Relaxed structures: BeZnSeTe

Biaxial strain was applied to BeZnSeTe in the (0001) plane. Positive strain is tensile. Indices refer to the conventional cell of the ordered crystal (R3m). The atoms and the rest of the lattice relaxed, so that the only stress is the imposed one.

BeZnSeTe (R3m), -1% biaxial strain in the (0001) plane, relaxed in PBEsol (Quantum ESPRESSO):
{"group": "R3m", "cell": {"a": 3.936, "c": 19.524}, "sites": [["Be", "3a", 0, 0, 0.2445], ["Se", "3a", 0, 0, 0.1314], ["Te", "3a", 0, 0, 0.6201], ["Zn", "3a", 0, 0, 0.754]]}

BeZnSeTe (R3m), -1% biaxial strain in the (0001) plane, relaxed in LDA (GPAW):
{"group": "R3m", "cell": {"a": 3.893, "c": 19.294}, "sites": [["Be", "3a", 0, 0, 0.7554], ["Se", "3a", 0, 0, 0.869], ["Te", "3a", 0, 0, 0.3795], ["Zn", "3a", 0, 0, 0.2461]]}

BeZnSeTe (R3m), -2% biaxial strain in the (0001) plane, relaxed in PBEsol (Quantum ESPRESSO):
{"group": "R3m", "cell": {"a": 3.896, "c": 19.631}, "sites": [["Be", "3a", 0, 0, 0.7558], ["Se", "3a", 0, 0, 0.8682], ["Te", "3a", 0, 0, 0.3795], ["Zn", "3a", 0, 0, 0.2465]]}

BeZnSeTe (R3m), -2% biaxial strain in the (0001) plane, relaxed in LDA (GPAW):
{"group": "R3m", "cell": {"a": 3.854, "c": 19.399}, "sites": [["Be", "3a", 0, 0, 0.7557], ["Se", "3a", 0, 0, 0.8685], ["Te", "3a", 0, 0, 0.3791], ["Zn", "3a", 0, 0, 0.2467]]}

BeZnSeTe (R3m), -3% biaxial strain in the (0001) plane, relaxed in PBEsol (Quantum ESPRESSO):
{"group": "R3m", "cell": {"a": 3.856, "c": 19.74}, "sites": [["Be", "3a", 0, 0, 0.2439], ["Se", "3a", 0, 0, 0.1323], ["Te", "3a", 0, 0, 0.6209], ["Zn", "3a", 0, 0, 0.7529]]}

BeZnSeTe (R3m), -3% biaxial strain in the (0001) plane, relaxed in LDA (GPAW):
{"group": "R3m", "cell": {"a": 3.814, "c": 19.507}, "sites": [["Be", "3a", 0, 0, 0.244], ["Se", "3a", 0, 0, 0.132], ["Te", "3a", 0, 0, 0.6213], ["Zn", "3a", 0, 0, 0.7527]]}

BeZnSeTe (R3m), -3% biaxial strain in the (0001) plane, other dimensions held, relaxed in PBEsol (Quantum ESPRESSO):
{"group": "R3m", "cell": {"a": 3.856, "c": 19.416}, "sites": [["Be", "3a", 0, 0, 0.2443], ["Se", "3a", 0, 0, 0.1319], ["Te", "3a", 0, 0, 0.6205], ["Zn", "3a", 0, 0, 0.7533]]}

BeZnSeTe (R3m), -3% biaxial strain in the (0001) plane, other dimensions held, relaxed in LDA (GPAW):
{"group": "R3m", "cell": {"a": 3.814, "c": 19.193}, "sites": [["Be", "3a", 0, 0, 0.2444], ["Se", "3a", 0, 0, 0.1316], ["Te", "3a", 0, 0, 0.6208], ["Zn", "3a", 0, 0, 0.7531]]}
